Relaxed structures: TaNb2WC2

Biaxial strain was applied to TaNb2WC2 in the (0001) plane. Positive strain is tensile. The atoms and the rest of the lattice relaxed, so that the only stress is the imposed one.

TaNb2WC2 (P3m1), relaxed in PBE (VASP):
{"group": "P3m1", "cell": {"a": 3.117, "c": 19.533}, "sites": [["C", "1b", "1/3", "2/3", 0.0049], ["C", "1b", "1/3", "2/3", 0.2506], ["C", "1b", "1/3", "2/3", 0.4946], ["C", "1b", "1/3", "2/3", 0.7505], ["Nb", "1a", 0, 0, 0.5582], ["Nb", "1c", "2/3", "1/3", 0.1864], ["Nb", "1c", "2/3", "1/3", 0.6862], ["Nb", "1c", "2/3", "1/3", 0.9412], ["Ta", "1a", 0, 0, 0.314], ["Ta", "1a", 0, 0, 0.8141], ["W", "1a", 0, 0, 0.0641], ["W", "1c", "2/3", "1/3", 0.4353]]}

TaNb2WC2 (P3m1), -1% biaxial strain in the (0001) plane, relaxed in PBE (VASP):
{"group": "P3m1", "cell": {"a": 3.086, "c": 19.657}, "sites": [["C", "1b", "1/3", "2/3", 0.0048], ["C", "1b", "1/3", "2/3", 0.2505], ["C", "1b", "1/3", "2/3", 0.4948], ["C", "1b", "1/3", "2/3", 0.7504], ["Nb", "1a", 0, 0, 0.5586], ["Nb", "1c", "2/3", "1/3", 0.1862], ["Nb", "1c", "2/3", "1/3", 0.686], ["Nb", "1c", "2/3", "1/3", 0.9409], ["Ta", "1a", 0, 0, 0.3141], ["Ta", "1a", 0, 0, 0.8143], ["W", "1a", 0, 0, 0.0643], ["W", "1c", "2/3", "1/3", 0.4352]]}

TaNb2WC2 (P3m1), -2% biaxial strain in the (0001) plane, relaxed in PBE (VASP):
{"group": "P3m1", "cell": {"a": 3.055, "c": 19.782}, "sites": [["C", "1b", "1/3", "2/3", 0.0046], ["C", "1b", "1/3", "2/3", 0.2505], ["C", "1b", "1/3", "2/3", 0.4949], ["C", "1b", "1/3", "2/3", 0.7504], ["Nb", "1a", 0, 0, 0.559], ["Nb", "1c", "2/3", "1/3", 0.1861], ["Nb", "1c", "2/3", "1/3", 0.6859], ["Nb", "1c", "2/3", "1/3", 0.9405], ["Ta", "1a", 0, 0, 0.3143], ["Ta", "1a", 0, 0, 0.8144], ["W", "1a", 0, 0, 0.0645], ["W", "1c", "2/3", "1/3", 0.435]]}

TaNb2WC2 (P3m1), -3% biaxial strain in the (0001) plane, relaxed in PBE (VASP):
{"group": "P3m1", "cell": {"a": 3.024, "c": 19.912}, "sites": [["C", "1b", "1/3", "2/3", 0.0045], ["C", "1b", "1/3", "2/3", 0.2505], ["C", "1b", "1/3", "2/3", 0.495], ["C", "1b", "1/3", "2/3", 0.7504], ["Nb", "1a", 0, 0, 0.5594], ["Nb", "1c", "2/3", "1/3", 0.1859], ["Nb", "1c", "2/3", "1/3", 0.6857], ["Nb", "1c", "2/3", "1/3", 0.9401], ["Ta", "1a", 0, 0, 0.3145], ["Ta", "1a", 0, 0, 0.8146], ["W", "1a", 0, 0, 0.0647], ["W", "1c", "2/3", "1/3", 0.4347]]}

TaNb2WC2 (P3m1), -3% biaxial strain in the (0001) plane, other dimensions held, relaxed in PBE (VASP):
{"group": "P3m1", "cell": {"a": 3.024, "c": 19.534}, "sites": [["C", "1b", "1/3", "2/3", 0.0043], ["C", "1b", "1/3", "2/3", 0.2504], ["C", "1b", "1/3", "2/3", 0.4954], ["C", "1b", "1/3", "2/3", 0.7503], ["Nb", "1a", 0, 0, 0.5599], ["Nb", "1c", "2/3", "1/3", 0.1855], ["Nb", "1c", "2/3", "1/3", 0.6853], ["Nb", "1c", "2/3", "1/3", 0.9397], ["Ta", "1a", 0, 0, 0.3148], ["Ta", "1a", 0, 0, 0.8149], ["W", "1a", 0, 0, 0.065], ["W", "1c", "2/3", "1/3", 0.4347]]}
